Relaxed structures: Pb

In pure Pb, every Pb atom was replaced by Li, Al or Cu. Each began in the structure of Pb, and the atoms and the lattice relaxed within its symmetry.

Li (Fm-3m), relaxed in r2SCAN+rVV10 (VASP):
{"group": "Fm-3m", "cell": {"a": 4.338}, "sites": [["Li", "4a", 0, 0, 0]]}
